KCaCrO3 (Cmce)

The starting structure is that of KBaFeO3 (Cmce), with Fe replaced by Cr, and Ba replaced by Ca.

VASP relaxed the atoms and the lattice in PBE+U, with PBE PAW potentials (O, K_sv, Ca_pv, Cr_pv), a 520 eV cutoff, Gaussian smearing of 0.05 eV, U = 3.7 eV on Cr d and 5×5×2 k-points along the computed cell's own vectors. r2SCAN was run once at that geometry, with no U, from the same starting spins. Its potential for Cr has the 3p shell in the core. The spins are collinear and spin–orbit coupling is left out, so no moment has an orbital part. An atom's moment is the part within a sphere round it, so the atoms' moments needn't add up to the cell's. In a test, such moments on V to Ni lay typically 0.2 to 0.4 μB from measured ordered moments. In a test, a search of spin orders like the one below ended with antiparallel spins for three in four known antiferromagnets, and with parallel ones for seven in eight ferromagnets.

Computing times, on virtual CPUs of a shared server
Method | k-points | Work | Runs | Total CPU time
PBE+U (VASP) | 5×5×2 | 1 cell of 24 atoms, relaxed | 7 | 4.9 h
r2SCAN (VASP) | 5×5×2 | 1 cell of 24 atoms, fixed geometry | 1 | 77 min
A total includes any relaxation, mostly from another method's geometry, and further runs for band edges, spin states, other properties or references, whose cells and meshes can differ.

A machine-learned potential finds that the relaxed structure, once disturbed, distorts and gains about 17 meV per atom or more. The PBE+U formation energy is against the pure elements, each relaxed by the same method but with no U on Cr. It includes the fitted corrections of Wang et al. (2021) that the Materials Project uses: −0.687 eV for each O and −1.999 eV for each Cr. In a test on known compounds, such values lay typically 0.05 eV per atom from measured enthalpies, and over 0.18 in one case of ten. It doesn't show whether the crystal is stable against other compounds.

Net spin moment of the 24-atom cell: PBE+U gives 0.00 μB, r2SCAN gives 0.00 μB
Formation energy: PBE+U gives −2.316 eV/atom
Volume: PBE+U gives 15.39 Å³ per atom

In PBE+U the state given has antiparallel spins that cancel, and a gap at the computed k-points. Its spins started with sizes of 4 μB on Cr. The crystal was first relaxed from a start with parallel spins, and two other patterns of signs were then tried at that geometry. The lower lay 20 meV per atom of Cr below the first state, so it was relaxed in its turn and is the one given. The first had parallel spins, with a net moment of 12.00 μB for this cell. An order that wasn't tried may lie lower. The relaxation kept the symmetry of the atoms and their starting spins. Any distortions of under 0.02 Å were then averaged out.

The crystal is orthorhombic (Cmce). Its 24-atom cell in extended XYZ format, in Å:
24
Lattice="2.8014 -5.5336 0 2.8014 5.5336 0 0 0 11.9101" pbc="T T T"
O 1.401 -2.063 2.978
O 1.401 2.063 8.933
O 4.202 2.063 8.933
O 4.202 -2.063 2.978
O 2.801 -4.73 4.617
O 2.801 4.73 7.293
O 2.801 -0.804 10.572
O 2.801 3.514 0.311
O 2.801 -2.019 5.644
O 2.801 2.019 6.266
O 2.801 -3.514 11.599
O 2.801 0.804 1.338
K 2.801 -5.22 1.719
K 2.801 5.22 10.192
K 2.801 -0.313 7.674
K 2.801 0.313 4.236
Ca 2.801 4.003 5.054
Ca 2.801 1.531 11.009
Ca 2.801 -1.531 0.901
Ca 2.801 -4.003 6.856
Cr 2.801 -2.601 9.968
Cr 2.801 2.933 7.897
Cr 2.801 2.601 1.942
Cr 2.801 -2.933 4.013

Spin moments in μB, in the same order of atoms:
PBE+U: 0.00 0.00 0.00 0.00 −0.02 0.02 −0.02 0.01 −0.01 0.01 −0.01 0.02 0.00 0.00 0.00 0.00 −0.01 −0.01 0.01 0.01 2.82 −2.82 −2.82 2.82
r2SCAN: 0.00 0.00 0.00 0.00 0.01 −0.01 0.01 −0.02 0.02 −0.02 0.02 −0.01 0.00 0.00 0.00 0.00 −0.01 −0.01 0.01 0.01 2.68 −2.68 −2.68 2.68